Relaxed structures: WMoSi2C4

In WMoSi2C4, one Si atom in 8 (site 1 of 2) was replaced by Al or Ga. All runs used one cell of 32 atoms, in which the atoms and the lattice relaxed.

Al substituting for Si (site 1 of 2) in WMoSi2C4 (P3m1), 1 in 8, relaxed in r2SCAN:
{"group": "P3m1", "cell": {"a": 6.234, "c": 11.01}, "sites": [["Al", "1a", 0, 0, 0.431], ["C", "1a", 0, 0, 0.2465], ["C", "1b", "1/3", "2/3", 0.0282], ["C", "1b", "1/3", "2/3", 0.4793], ["C", "1c", "2/3", "1/3", 0.7424], ["C", "3d", 0.1724, 0.3447, 0.7583], ["C", "3d", 0.3433, 0.1717, 0.0263], ["C", "3d", 0.3496, 0.1748, 0.4872], ["C", "3d", 0.5004, 0.0008, 0.2529], ["Mo", "1b", "1/3", "2/3", 0.6682], ["Mo", "3d", 0.3219, 0.161, 0.6731], ["Si", "1b", "1/3", "2/3", 0.2005], ["Si", "3d", 0.3327, 0.1664, 0.1991], ["Si", "3d", 0.5009, 0.0017, 0.4283], ["W", "1c", "2/3", "1/3", 0.9269], ["W", "3d", 0.1651, 0.3302, 0.9365]]}

Al substituting for Si (site 1 of 2) in WMoSi2C4 (P3m1), 1 in 8, relaxed in PBEsol:
{"group": "P3m1", "cell": {"a": 6.207, "c": 10.999}, "sites": [["Al", "1a", 0, 0, 0.4314], ["C", "1a", 0, 0, 0.2468], ["C", "1b", "1/3", "2/3", 0.0283], ["C", "1b", "1/3", "2/3", 0.4797], ["C", "1c", "2/3", "1/3", 0.7417], ["C", "3d", 0.1726, 0.3453, 0.7579], ["C", "3d", 0.3436, 0.1718, 0.0262], ["C", "3d", 0.3501, 0.1751, 0.4884], ["C", "3d", 0.5004, 0.0009, 0.2532], ["Mo", "1b", "1/3", "2/3", 0.6674], ["Mo", "3d", 0.3222, 0.1611, 0.6732], ["Si", "1b", "1/3", "2/3", 0.2005], ["Si", "3d", 0.3329, 0.1664, 0.199], ["Si", "3d", 0.5006, 0.0012, 0.4283], ["W", "1c", "2/3", "1/3", 0.9258], ["W", "3d", 0.1651, 0.3303, 0.9359]]}

Ga substituting for Si (site 1 of 2) in WMoSi2C4 (P3m1), 1 in 8, relaxed in r2SCAN:
{"group": "P3m1", "cell": {"a": 6.235, "c": 11.028}, "sites": [["C", "1a", 0, 0, 0.2446], ["C", "1b", "1/3", "2/3", 0.028], ["C", "1b", "1/3", "2/3", 0.4793], ["C", "1c", "2/3", "1/3", 0.7437], ["C", "3d", 0.172, 0.3441, 0.7583], ["C", "3d", 0.3431, 0.1715, 0.0265], ["C", "3d", 0.3525, 0.1762, 0.4877], ["C", "3d", 0.5003, 0.0006, 0.253], ["Ga", "1a", 0, 0, 0.4309], ["Mo", "1b", "1/3", "2/3", 0.6688], ["Mo", "3d", 0.3232, 0.1616, 0.6732], ["Si", "1b", "1/3", "2/3", 0.2], ["Si", "3d", 0.3338, 0.1669, 0.1986], ["Si", "3d", 0.5005, 0.001, 0.4281], ["W", "1c", "2/3", "1/3", 0.9278], ["W", "3d", 0.165, 0.33, 0.9363]]}

Ga substituting for Si (site 1 of 2) in WMoSi2C4 (P3m1), 1 in 8, relaxed in PBEsol:
{"group": "P3m1", "cell": {"a": 6.207, "c": 11.017}, "sites": [["C", "1a", 0, 0, 0.2452], ["C", "1b", "1/3", "2/3", 0.0281], ["C", "1b", "1/3", "2/3", 0.4798], ["C", "1c", "2/3", "1/3", 0.7432], ["C", "3d", 0.1723, 0.3447, 0.7579], ["C", "3d", 0.3432, 0.1716, 0.0264], ["C", "3d", 0.3521, 0.1761, 0.4888], ["C", "3d", 0.5004, 0.0007, 0.2533], ["Ga", "1a", 0, 0, 0.431], ["Mo", "1b", "1/3", "2/3", 0.6679], ["Mo", "3d", 0.3235, 0.1617, 0.6732], ["Si", "1b", "1/3", "2/3", 0.2001], ["Si", "3d", 0.334, 0.167, 0.1985], ["Si", "3d", 0.5003, 0.0007, 0.4282], ["W", "1c", "2/3", "1/3", 0.9268], ["W", "3d", 0.1651, 0.3302, 0.9357]]}
